Relaxed structures: Hf3Zr2S6Se4

In Hf3Zr2S6Se4, one Zr atom in 6 (next to 6 S) was replaced by Sc or La. All runs used one cell of 45 atoms, in which the atoms and the lattice relaxed.

Hf3Zr2S6Se4 (P3m1), relaxed in rVV10:
{"group": "P3m1", "cell": {"a": 3.73, "c": 29.932}, "sites": [["Hf", "1a", 0, 0, 0.0022], ["Hf", "1a", 0, 0, 0.2046], ["Hf", "1a", 0, 0, 0.8008], ["S", "1b", "1/3", "2/3", 0.0498], ["S", "1b", "1/3", "2/3", 0.2513], ["S", "1b", "1/3", "2/3", 0.4459], ["S", "1b", "1/3", "2/3", 0.6476], ["S", "1c", "2/3", "1/3", 0.3492], ["S", "1c", "2/3", "1/3", 0.9545], ["Se", "1b", "1/3", "2/3", 0.8547], ["Se", "1c", "2/3", "1/3", 0.1498], ["Se", "1c", "2/3", "1/3", 0.5447], ["Se", "1c", "2/3", "1/3", 0.7468], ["Zr", "1a", 0, 0, 0.3976], ["Zr", "1a", 0, 0, 0.6003]]}

Sc substituting for Zr (next to 6 S) in Hf3Zr2S6Se4 (P3m1), 1 in 6, spin-polarized, relaxed in r2SCAN+D3(BJ):
{"group": "P31m", "cell": {"a": 6.397, "c": 29.657}, "sites": [["Hf", "1a", 0, 0, 0.2005], ["Hf", "1a", 0, 0, 0.7934], ["Hf", "1a", 0, 0, 0.9973], ["Hf", "2b", "1/3", "2/3", 0.2005], ["Hf", "2b", "1/3", "2/3", 0.7934], ["Hf", "2b", "1/3", "2/3", 0.9973], ["S", "3c", 0, "1/3", 0.0449], ["S", "3c", 0, 0.3348, 0.6493], ["S", "3c", 0, 0.6647, 0.5534], ["S", "3c", 0, 0.6666, 0.3547], ["S", "3c", 0, "2/3", 0.95], ["S", "3c", 0, 0.6667, 0.7471], ["Sc", "1a", 0, 0, 0.6014], ["Se", "3c", 0, 0.3333, 0.4571], ["Se", "3c", 0, 0.3333, 0.2538], ["Se", "3c", 0, 0.3333, 0.8476], ["Se", "3c", 0, "2/3", 0.1472], ["Zr", "1a", 0, 0, 0.4023], ["Zr", "2b", "1/3", "2/3", 0.4023], ["Zr", "2b", "1/3", "2/3", 0.6016]]}

Sc substituting for Zr (next to 6 S) in Hf3Zr2S6Se4 (P3m1), 1 in 6, spin-polarized, relaxed in rVV10:
{"group": "P31m", "cell": {"a": 6.461, "c": 29.665}, "sites": [["Hf", "1a", 0, 0, 0.2003], ["Hf", "1a", 0, 0, 0.7933], ["Hf", "1a", 0, 0, 0.9972], ["Hf", "2b", "1/3", "2/3", 0.2003], ["Hf", "2b", "1/3", "2/3", 0.7933], ["Hf", "2b", "1/3", "2/3", 0.9972], ["S", "3c", 0, "1/3", 0.0454], ["S", "3c", 0, 0.3345, 0.6501], ["S", "3c", 0, 0.6649, 0.5531], ["S", "3c", 0, 0.6666, 0.354], ["S", "3c", 0, 0.6667, 0.7465], ["S", "3c", 0, 0.6667, 0.9492], ["Sc", "1a", 0, 0, 0.6016], ["Se", "3c", 0, 0.3333, 0.458], ["Se", "3c", 0, 0.3333, 0.8488], ["Se", "3c", 0, 0.3333, 0.2547], ["Se", "3c", 0, "2/3", 0.1458], ["Zr", "1a", 0, 0, 0.402], ["Zr", "2b", "1/3", "2/3", 0.402], ["Zr", "2b", "1/3", "2/3", 0.6019]]}

La substituting for Zr (next to 6 S) in Hf3Zr2S6Se4 (P3m1), 1 in 6, relaxed in r2SCAN+D3(BJ):
{"group": "P31m", "cell": {"a": 6.422, "c": 30.088}, "sites": [["Hf", "1a", 0, 0, 0.199], ["Hf", "1a", 0, 0, 0.7966], ["Hf", "1a", 0, 0, 0.9985], ["Hf", "2b", "1/3", "2/3", 0.199], ["Hf", "2b", "1/3", "2/3", 0.7968], ["Hf", "2b", "1/3", "2/3", 0.9985], ["La", "1a", 0, 0, 0.577], ["S", "3c", 0, 0.3116, 0.6511], ["S", "3c", 0, 0.3333, 0.0452], ["S", "3c", 0, 0.5763, 0.5542], ["S", "3c", 0, 0.6638, 0.352], ["S", "3c", 0, 0.6662, 0.7514], ["S", "3c", 0, 0.6667, 0.9521], ["Se", "3c", 0, 0.33, 0.4525], ["Se", "3c", 0, 0.333, 0.8502], ["Se", "3c", 0, 0.3333, 0.2515], ["Se", "3c", 0, 0.6667, 0.1467], ["Zr", "1a", 0, 0, 0.3969], ["Zr", "2b", "1/3", "2/3", 0.3993], ["Zr", "2b", "1/3", "2/3", 0.612]]}

La substituting for Zr (next to 6 S) in Hf3Zr2S6Se4 (P3m1), 1 in 6, relaxed in rVV10:
{"group": "P31m", "cell": {"a": 6.491, "c": 30.001}, "sites": [["Hf", "1a", 0, 0, 0.0017], ["Hf", "1a", 0, 0, 0.2038], ["Hf", "1a", 0, 0, 0.8011], ["Hf", "2b", "1/3", "2/3", 0.0017], ["Hf", "2b", "1/3", "2/3", 0.2036], ["Hf", "2b", "1/3", "2/3", 0.8011], ["La", "1a", 0, 0, 0.4224], ["S", "3c", 0, 0.3333, 0.0488], ["S", "3c", 0, 0.3337, 0.2495], ["S", "3c", 0, 0.3364, 0.6485], ["S", "3c", 0, 0.4203, 0.4465], ["S", "3c", 0, 0.6667, 0.9543], ["S", "3c", 0, 0.686, 0.348], ["Se", "3c", 0, 0.3333, 0.8547], ["Se", "3c", 0, 0.6666, 0.7474], ["Se", "3c", 0, 0.667, 0.1487], ["Se", "3c", 0, 0.6704, 0.5462], ["Zr", "1a", 0, 0, 0.6035], ["Zr", "2b", "1/3", "2/3", 0.388], ["Zr", "2b", "1/3", "2/3", 0.6004]]}
